Relaxed structures: Co2Pt5Ni3Si5

In Co2Pt5Ni3Si5, every Ni atom was replaced by Ge, Ru, Pd or Ir. Each began in the structure of Co2Pt5Ni3Si5, and the atoms and the lattice relaxed within its symmetry.

Co2Pt5Ni3Si5 (R3m), unstable to distortion according to a learned potential, relaxed in PBEsol:
{"group": "R3m", "cell": {"a": 3.739, "c": 52.314}, "sites": [["Co", "3a", 0, 0, 0.1952], ["Co", "3a", 0, 0, 0.4002], ["Ni", "3a", 0, 0, 0.5983], ["Ni", "3a", 0, 0, 0.8057], ["Ni", "3a", 0, 0, 0.9999], ["Pt", "3a", 0, 0, 0.2424], ["Pt", "3a", 0, 0, 0.3543], ["Pt", "3a", 0, 0, 0.4505], ["Pt", "3a", 0, 0, 0.7545], ["Pt", "3a", 0, 0, 0.9535], ["Si", "3a", 0, 0, 0.0491], ["Si", "3a", 0, 0, 0.1515], ["Si", "3a", 0, 0, 0.5514], ["Si", "3a", 0, 0, 0.645], ["Si", "3a", 0, 0, 0.8486]]}

Co2Pt5Ru3Si5 (R3m), unstable to distortion according to a learned potential, relaxed in PBEsol:
{"group": "R3m", "cell": {"a": 3.856, "c": 53.09}, "sites": [["Co", "3a", 0, 0, 0.1982], ["Co", "3a", 0, 0, 0.3997], ["Pt", "3a", 0, 0, 0.2432], ["Pt", "3a", 0, 0, 0.3558], ["Pt", "3a", 0, 0, 0.4469], ["Pt", "3a", 0, 0, 0.7525], ["Pt", "3a", 0, 0, 0.9537], ["Ru", "3a", 0, 0, 0.0013], ["Ru", "3a", 0, 0, 0.5947], ["Ru", "3a", 0, 0, 0.8047], ["Si", "3a", 0, 0, 0.0523], ["Si", "3a", 0, 0, 0.1553], ["Si", "3a", 0, 0, 0.5464], ["Si", "3a", 0, 0, 0.6463], ["Si", "3a", 0, 0, 0.8491]]}

Co2Pt5Pd3Si5 (R3m), spin-polarized, unstable to distortion according to a learned potential, relaxed in PBEsol:
{"group": "R3m", "cell": {"a": 3.516, "c": 63.886}, "sites": [["Co", "3a", 0, 0, 0.1944], ["Co", "3a", 0, 0, 0.402], ["Pd", "3a", 0, 0, 0.5953], ["Pd", "3a", 0, 0, 0.8074], ["Pd", "3a", 0, 0, 0.9987], ["Pt", "3a", 0, 0, 0.2344], ["Pt", "3a", 0, 0, 0.362], ["Pt", "3a", 0, 0, 0.4468], ["Pt", "3a", 0, 0, 0.7545], ["Pt", "3a", 0, 0, 0.9567], ["Si", "3a", 0, 0, 0.0487], ["Si", "3a", 0, 0, 0.1588], ["Si", "3a", 0, 0, 0.5486], ["Si", "3a", 0, 0, 0.6435], ["Si", "3a", 0, 0, 0.8479]]}

Co2Pt5Ir3Si5 (R3m), unstable to distortion according to a learned potential, relaxed in PBEsol:
{"group": "R3m", "cell": {"a": 3.673, "c": 58.625}, "sites": [["Co", "3a", 0, 0, 0.195], ["Co", "3a", 0, 0, 0.4016], ["Ir", "3a", 0, 0, 0.5963], ["Ir", "3a", 0, 0, 0.806], ["Ir", "3a", 0, 0, 0.9992], ["Pt", "3a", 0, 0, 0.2372], ["Pt", "3a", 0, 0, 0.3602], ["Pt", "3a", 0, 0, 0.4462], ["Pt", "3a", 0, 0, 0.7539], ["Pt", "3a", 0, 0, 0.9553], ["Si", "3a", 0, 0, 0.0507], ["Si", "3a", 0, 0, 0.1564], ["Si", "3a", 0, 0, 0.549], ["Si", "3a", 0, 0, 0.6459], ["Si", "3a", 0, 0, 0.8472]]}

Co2Pt5Ir3Si5 (R3m), held on the lattice of Co2Pt5Ni3Si5, relaxed in r2SCAN:
{"group": "R3m", "cell": {"a": 3.745, "c": 52.704}, "sites": [["Co", "3a", 0, 0, 0.5997], ["Co", "3a", 0, 0, 0.8032], ["Ir", "3a", 0, 0, 0.1943], ["Ir", "3a", 0, 0, 0.4043], ["Ir", "3a", 0, 0, 0.9991], ["Pt", "3a", 0, 0, 0.0462], ["Pt", "3a", 0, 0, 0.2474], ["Pt", "3a", 0, 0, 0.5536], ["Pt", "3a", 0, 0, 0.6426], ["Pt", "3a", 0, 0, 0.7595], ["Si", "3a", 0, 0, 0.1505], ["Si", "3a", 0, 0, 0.3537], ["Si", "3a", 0, 0, 0.454], ["Si", "3a", 0, 0, 0.8444], ["Si", "3a", 0, 0, 0.9473]]}

Co2Pt5Ir3Si5 (R3m), held on the lattice of Co2Pt5Ni3Si5, relaxed in PBEsol:
{"group": "R3m", "cell": {"a": 3.739, "c": 52.305}, "sites": [["Co", "3a", 0, 0, 0.1967], ["Co", "3a", 0, 0, 0.4002], ["Ir", "3a", 0, 0, 0.0011], ["Ir", "3a", 0, 0, 0.5958], ["Ir", "3a", 0, 0, 0.8054], ["Pt", "3a", 0, 0, 0.2407], ["Pt", "3a", 0, 0, 0.3572], ["Pt", "3a", 0, 0, 0.4464], ["Pt", "3a", 0, 0, 0.7526], ["Pt", "3a", 0, 0, 0.9537], ["Si", "3a", 0, 0, 0.0527], ["Si", "3a", 0, 0, 0.1553], ["Si", "3a", 0, 0, 0.5463], ["Si", "3a", 0, 0, 0.6462], ["Si", "3a", 0, 0, 0.8495]]}
